Relaxed structures: Mg2Zr3O8

One point defect at a time was put into Mg2Zr3O8: Zr vacancy; O interstitial. The perfect cell has 26 atoms. Its lattice was held, and the atoms relaxed.

A neutral Zr vacancy in Mg2Zr3O8 (P63mc), 26-atom cell, spin-polarized, relaxed in r2SCAN (VASP):
25
Lattice="6.3741 0 0 -3.187 5.5201 0 0 0 9.2684" pbc="T T T"
Mg 3.294 1.778 0.29
O 0.061 3.645 1.092
O 1.718 0.932 1.331
O 4.81 0.903 1.302
O 3.239 3.566 1.331
Zr 0.058 1.79 2.208
Zr -1.56 4.58 2.178
Zr 1.666 4.575 2.208
O -3.13 5.487 3.213
O -1.36 2.828 3.426
O 0.057 5.284 3.426
O 1.435 2.852 3.453
Mg 3.24 1.809 3.773
Mg -0.096 3.735 4.85
O 3.039 1.926 5.724
O -1.716 4.671 5.718
O 0.035 2.306 6.365
O 1.207 4.337 6.365
Zr 1.569 0.893 6.785
Zr 3.198 3.715 6.785
O -2.924 5.368 7.969
O 1.767 2.66 8.061
O 2.914 0.159 8.248
O 4.506 2.917 8.248
Mg 0.035 3.66 8.203

A neutral Zr vacancy in Mg2Zr3O8 (P63mc), 26-atom cell, spin-polarized, relaxed in PBE (VASP):
25
Lattice="6.3996 0 0 -3.1998 5.5422 0 0 0 9.4324" pbc="T T T"
Mg 3.344 1.764 0.272
O 0.067 3.656 1.134
O 4.848 0.896 1.334
O 1.727 0.928 1.363
O 3.259 3.583 1.363
Zr -1.558 4.594 2.221
Zr 0.066 1.791 2.254
Zr 1.682 4.589 2.254
O -3.132 5.503 3.266
O -1.361 2.835 3.485
O 1.447 2.859 3.499
O 0.064 5.303 3.485
Mg 3.252 1.817 3.839
Mg -0.088 3.745 4.936
O 3.008 1.958 5.798
O -1.703 4.678 5.855
O 0.06 2.316 6.48
O 1.224 4.332 6.48
Zr 1.614 0.886 6.923
Zr 3.239 3.702 6.923
O -3.049 5.455 8.045
O 1.764 2.676 8.205
O 2.895 0.17 8.383
O 4.5 2.951 8.383
Mg 0.006 3.692 8.366

A neutral O interstitial in Mg2Zr3O8 (P63mc), 26-atom cell, relaxed in r2SCAN (VASP):
27
Lattice="6.3741 0 0 -3.187 5.5201 0 0 0 9.2684" pbc="T T T"
Mg 3.187 1.849 0.295
O 0 3.661 1.124
O 3.187 3.638 1.308
O 1.636 0.979 1.377
O 4.738 0.979 1.377
Zr -1.612 4.615 2.192
Zr 1.612 4.615 2.192
Zr 0 1.811 2.341
O 3.187 5.461 3.212
O 0 5.354 3.447
O -1.415 2.918 3.485
O 1.415 2.918 3.485
Mg 3.187 1.879 3.736
Mg 0 3.874 4.881
O 0 1.081 5.367
O 3.187 1.861 5.789
O -1.508 4.536 6.09
O 1.508 4.536 6.09
O 0 2.289 6.224
Zr 1.586 0.915 6.901
Zr 4.788 0.915 6.901
Zr 3.187 3.727 6.955
O 0 0.064 7.927
O 3.187 0.214 8.091
O 1.8 2.645 8.154
O 4.575 2.645 8.154
Mg 0 3.659 8.33

A neutral O interstitial in Mg2Zr3O8 (P63mc), 26-atom cell, relaxed in PBE (VASP):
27
Lattice="6.3996 0 0 -3.1998 5.5422 0 0 0 9.4324" pbc="T T T"
Mg 3.2 1.864 0.296
O 0 3.691 1.156
O 3.2 3.675 1.334
O 1.634 0.98 1.394
O 4.765 0.98 1.394
Zr -1.622 4.645 2.239
Zr 1.622 4.645 2.239
Zr 0 1.829 2.36
O 3.2 5.505 3.262
O -1.422 2.929 3.529
O 1.422 2.929 3.529
O 0 5.383 3.504
Mg 3.2 1.891 3.829
Mg 0 3.892 4.963
O 0 1.065 5.49
O 3.2 1.86 5.904
O -1.527 4.547 6.195
O 1.527 4.547 6.195
O 0 2.292 6.331
Zr 1.59 0.909 7.025
Zr 4.809 0.909 7.025
Zr 3.2 3.737 7.08
O 0 0.057 8.06
O 3.2 0.203 8.218
O 1.804 2.65 8.293
O 4.596 2.65 8.293
Mg 0 3.67 8.506
